Crystal record: ScTaB4 (Immm)

The starting structure is a calculated one, made by putting other elements into a structure from the Materials Project or the Crystallography Open Database and relaxing it with the learned potential PET-OMat.

r2SCAN: meta-GGA DFT (our DFT code), gave the structure
PBEsol: plane-wave DFT (our DFT code), relaxed for itself

Computing times, on virtual CPUs of a shared AMD EPYC server
Method | k-points | One run
r2SCAN (our DFT code) | 15×15×15 | 73 s on 1 CPU
PBEsol (our DFT code) | 15×15×15 | 43 s on 1 CPU
MS0 (VASP) | 15×15×15 | not given
r2SCAN+SOC (our DFT code) | 15×15×15 | 1.9 min on 2 CPUs
HISS (our DFT code) | 12×12×12 | 41 s on 8 CPUs
HSE06 (our DFT code) | 12×12×12 | 38 s on 8 CPUs
RPA@r2SCAN (VASP) | n/a | not given
One run is the wall time to compute the 6-atom cell from scratch, at fixed geometry with those k-points, plus any analysis of its bands, orbitals and charges, which differs between methods. The RPA's time for a cell covers about twenty starts of its program, on the primitive cell and several k-meshes, which count as one run.

The plasma energy is the unscreened one, from the bands' slopes on the Fermi surface, which was sampled on a fine grid of its own, and not on the k-mesh. It is not the plasmon's energy, which is shifted by transitions between bands. Among metals that have been measured, Drude fits to optical data mostly come within 10% of such values for simple and noble metals. They are up to about 40% lower for transition metals and their compounds, and lower still for strongly correlated ones. The mean over directions is a root mean square. Spin-orbit coupling can matter with Ta: in tests on metals with 5d elements, it lowered the plasma energy by 5% typically and 17% at most. The resistivity is only the part that phonons cause in a perfect, ordered crystal, by the Boltzmann equation with harmonic phonons and no thermal expansion. In tests, half of 74 compounds measured 1.1 to 2 times r2SCAN's value, or 1.2 to 2.1 times PBEsol's, in part from their defects. A quarter measured more, carbides often several times as much, and a few about a third less than was computed. Spin-orbit coupling is left out, and can matter with Ta: in tests with Ta, W, Re, Ir and Pt, leaving it out put the resistivity 4 to 36% low. The mean over directions is the inverse of the mean conductivity, and is near a polycrystal's value.

The crystal is orthorhombic, Immm (No. 71), with a = 3.092 Å, b = 5.355 Å, c = 6.783 Å. Its sites are B 8l (0, 0.334, 0.251); Sc 2a (0, 0, 0); Ta 2c (0, 0, 1/2).

Method | Formation energy (eV/atom) | Volume per atom (Å³) | Resistivity from phonons at 300 K (mean over directions), in μΩ cm | Drude plasma energy (mean over directions), in eV
r2SCAN | −0.954 | 9.36 | 7.04 | 4.50
PBEsol | −0.965 | 9.21 | 6.69 | 4.38

It has no band gap in r2SCAN, and the states at the Fermi level are mainly Ta d, Sc d and B p. It has none in HISS or HSE06 either.

At 0 K, r2SCAN finds no imaginary vibration in a supercell of 750 atoms. The RPA's numerical error is about 5 meV per atom in a crystal with a clear gap and 15 in one without, or at times three times that, so it doesn't resolve smaller differences. In RPA@r2SCAN (VASP), at the r2SCAN geometry, this crystal's formation energy from the elements is −0.927 eV/atom.